Relaxed structures: SrNi6P2

One point defect at a time was put into SrNi6P2: P vacancy; Ni-on-P antisite; Ni vacancy (14-fold site). The perfect cell has 36 atoms. Its lattice was held, and the atoms relaxed.

SrNi6P2 (P4/mmm), spin-polarized, relaxed in r2SCAN:
{"group": "P4/mmm", "cell": {"a": 3.812, "c": 8.656}, "sites": [["Ni", "1b", 0, 0, 0.5], ["Ni", "1d", 0.5, 0.5, 0.5], ["Ni", "4i", 0, 0.5, 0.3227], ["P", "2h", 0.5, 0.5, 0.2032], ["Sr", "1a", 0, 0, 0]]}

SrNi6P2 (P4/mmm), spin-polarized, relaxed in PBEsol:
{"group": "P4/mmm", "cell": {"a": 3.795, "c": 8.507}, "sites": [["Ni", "1b", 0, 0, 0.5], ["Ni", "1d", 0.5, 0.5, 0.5], ["Ni", "4i", 0, 0.5, 0.3194], ["P", "2h", 0.5, 0.5, 0.1975], ["Sr", "1a", 0, 0, 0]]}

A neutral P vacancy in SrNi6P2 (P4/mmm), 36-atom cell, spin-polarized, relaxed in r2SCAN:
{"group": "I4mm", "cell": {"a": 7.625, "c": 17.312}, "sites": [["Ni", "2a", 0, 0, 0.0014], ["Ni", "2a", 0, 0, 0.5006], ["Ni", "4b", 0, 0.5, 0.4981], ["Ni", "8c", 0.2481, 0.2481, 0.4991], ["Ni", "8d", 0, 0.2388, 0.4098], ["Ni", "8d", 0, 0.2462, 0.911], ["Ni", "8d", 0, 0.2499, 0.0897], ["Ni", "8d", 0, 0.2524, 0.5888], ["P", "2a", 0, 0, 0.1521], ["P", "2a", 0, 0, 0.6472], ["P", "2a", 0, 0, 0.8472], ["P", "4b", 0, 0.5, 0.1497], ["P", "4b", 0, 0.5, 0.3547], ["Sr", "8c", 0.2494, 0.2494, 0.251]]}

A neutral P vacancy in SrNi6P2 (P4/mmm), 36-atom cell, spin-polarized, relaxed in PBEsol:
{"group": "I4mm", "cell": {"a": 7.591, "c": 17.014}, "sites": [["Ni", "2a", 0, 0, 0.0008], ["Ni", "2a", 0, 0, 0.5005], ["Ni", "4b", 0, 0.5, 0.4983], ["Ni", "8c", 0.2471, 0.2471, 0.499], ["Ni", "8d", 0, 0.2399, 0.4082], ["Ni", "8d", 0, 0.2471, 0.9099], ["Ni", "8d", 0, 0.25, 0.0897], ["Ni", "8d", 0, 0.2515, 0.5905], ["P", "2a", 0, 0, 0.1527], ["P", "2a", 0, 0, 0.6508], ["P", "2a", 0, 0, 0.8464], ["P", "4b", 0, 0.5, 0.1519], ["P", "4b", 0, 0.5, 0.3533], ["Sr", "8c", 0.2484, 0.2484, 0.251]]}

A neutral Ni-on-P antisite in SrNi6P2 (P4/mmm), 36-atom cell, spin-polarized, relaxed in r2SCAN:
{"group": "I4mm", "cell": {"a": 7.625, "c": 17.312}, "sites": [["Ni", "2a", 0, 0, 0.0001], ["Ni", "2a", 0, 0, 0.3042], ["Ni", "2a", 0, 0, 0.4999], ["Ni", "4b", 0, 0.5, 0.001], ["Ni", "8c", 0.248, 0.248, 0.5], ["Ni", "8d", 0, 0.2367, 0.4073], ["Ni", "8d", 0, 0.2379, 0.0936], ["Ni", "8d", 0, 0.2501, 0.5891], ["Ni", "8d", 0, 0.2505, 0.9127], ["P", "2a", 0, 0, 0.1732], ["P", "2a", 0, 0, 0.6482], ["P", "2a", 0, 0, 0.8539], ["P", "4b", 0, 0.5, 0.1459], ["P", "4b", 0, 0.5, 0.3553], ["Sr", "8c", 0.2421, 0.2421, 0.7512]]}

A neutral Ni-on-P antisite in SrNi6P2 (P4/mmm), 36-atom cell, spin-polarized, relaxed in PBEsol:
{"group": "I4mm", "cell": {"a": 7.591, "c": 17.014}, "sites": [["Ni", "2a", 0, 0, 0.3046], ["Ni", "2a", 0, 0, 0.4995], ["Ni", "2a", 0, 0, 0.9997], ["Ni", "4b", 0, 0.5, 0.0013], ["Ni", "8c", 0.2481, 0.2481, 0.5002], ["Ni", "8d", 0, 0.2391, 0.0944], ["Ni", "8d", 0, 0.2395, 0.4063], ["Ni", "8d", 0, 0.2492, 0.5901], ["Ni", "8d", 0, 0.251, 0.9118], ["P", "2a", 0, 0, 0.1724], ["P", "2a", 0, 0, 0.6512], ["P", "2a", 0, 0, 0.8525], ["P", "4b", 0, 0.5, 0.1482], ["P", "4b", 0, 0.5, 0.3523], ["Sr", "8c", 0.243, 0.243, 0.7513]]}

A neutral Ni vacancy (14-fold site) in SrNi6P2 (P4/mmm), 36-atom cell, spin-polarized, relaxed in r2SCAN:
{"group": "I4/mmm", "cell": {"a": 7.625, "c": 17.312}, "sites": [["Ni", "2a", 0, 0, 0], ["Ni", "4c", 0, 0.5, 0], ["Ni", "8h", 0.2461, 0.2461, 0], ["Ni", "16n", 0, 0.242, 0.4168], ["Ni", "16n", 0, 0.2469, 0.0885], ["P", "4e", 0, 0, 0.151], ["P", "4e", 0, 0, 0.35], ["P", "8g", 0, 0.5, 0.1424], ["Sr", "8f", 0.25, 0.25, 0.25]]}

A neutral Ni vacancy (14-fold site) in SrNi6P2 (P4/mmm), 36-atom cell, spin-polarized, relaxed in PBEsol:
{"group": "I4/mmm", "cell": {"a": 7.591, "c": 17.014}, "sites": [["Ni", "2a", 0, 0, 0], ["Ni", "4c", 0, 0.5, 0], ["Ni", "8h", 0.2452, 0.2452, 0], ["Ni", "16n", 0, 0.2427, 0.4154], ["Ni", "16n", 0, 0.2472, 0.0906], ["P", "4e", 0, 0, 0.1538], ["P", "4e", 0, 0, 0.349], ["P", "8g", 0, 0.5, 0.1455], ["Sr", "8f", 0.25, 0.25, 0.25]]}
